Relaxed structures: Ta2W2O11

In Ta2W2O11, every Ta atom was replaced by V or Nb. Each began in the structure of Ta2W2O11, and the atoms and the lattice relaxed within its symmetry.

Ta2W2O11 (R-3m), relaxed in HSE06+D3 (VASP):
{"group": "R-3m", "cell": {"a": 5.643, "c": 25.722}, "sites": [["O", "6c", 0, 0, 0.3205], ["O", "9d", 0, 0.5, 0.5], ["O", "18h", 0.0106, 0.5053, 0.7449], ["Ta", "6c", 0, 0, 0.1283], ["W", "6c", 0, 0, 0.3874]]}

Ta2W2O11 (R-3m), relaxed in rVV10 (our DFT code):
{"group": "R-3m", "cell": {"a": 5.714, "c": 25.244}, "sites": [["O", "6c", 0, 0, 0.315], ["O", "9d", 0, 0.5, 0.5], ["O", "18h", 0.0112, 0.5056, 0.742], ["Ta", "6c", 0, 0, 0.127], ["W", "6c", 0, 0, 0.3842]]}

V2W2O11 (R-3m), unstable to distortion according to a learned potential, relaxed in rVV10 (our DFT code):
{"group": "R-3m", "cell": {"a": 5.471, "c": 24.797}, "sites": [["O", "6c", 0, 0, 0.3159], ["O", "9d", 0, 0.5, 0.5], ["O", "18h", 0.0219, 0.511, 0.7463], ["V", "6c", 0, 0, 0.1304], ["W", "6c", 0, 0, 0.3869]]}

V2W2O11 (R-3m), unstable to distortion according to a learned potential, relaxed in r2SCAN+D3(BJ) (our DFT code):
{"group": "R-3m", "cell": {"a": 5.399, "c": 24.621}, "sites": [["O", "6c", 0, 0, 0.317], ["O", "9d", 0, 0.5, 0.5], ["O", "18h", 0.0219, 0.5109, 0.7469], ["V", "6c", 0, 0, 0.1306], ["W", "6c", 0, 0, 0.3874]]}

V2W2O11 (R-3m), held on the lattice of Ta2W2O11, relaxed in HSE06+D3 (VASP):
{"group": "R-3m", "cell": {"a": 5.643, "c": 25.722}, "sites": [["O", "6c", 0, 0, 0.3323], ["O", "9d", 0, 0.5, 0.5], ["O", "18h", 0.0175, 0.5088, 0.7545], ["V", "6c", 0, 0, 0.134], ["W", "6c", 0, 0, 0.3988]]}

V2W2O11 (R-3m), held on the lattice of Ta2W2O11, relaxed in rVV10 (our DFT code):
{"group": "R-3m", "cell": {"a": 5.714, "c": 25.242}, "sites": [["O", "6c", 0, 0, 0.3254], ["O", "9d", 0, 0.5, 0.5], ["O", "18h", 0.0168, 0.5084, 0.751], ["V", "6c", 0, 0, 0.1324], ["W", "6c", 0, 0, 0.3945]]}

V2W2O11 (R-3m), held on the lattice of Ta2W2O11, relaxed in r2SCAN+D3(BJ) (our DFT code):
{"group": "R-3m", "cell": {"a": 5.644, "c": 25.192}, "sites": [["O", "6c", 0, 0, 0.3277], ["O", "9d", 0, 0.5, 0.5], ["O", "18h", 0.0169, 0.5085, 0.752], ["V", "6c", 0, 0, 0.1329], ["W", "6c", 0, 0, 0.3959]]}
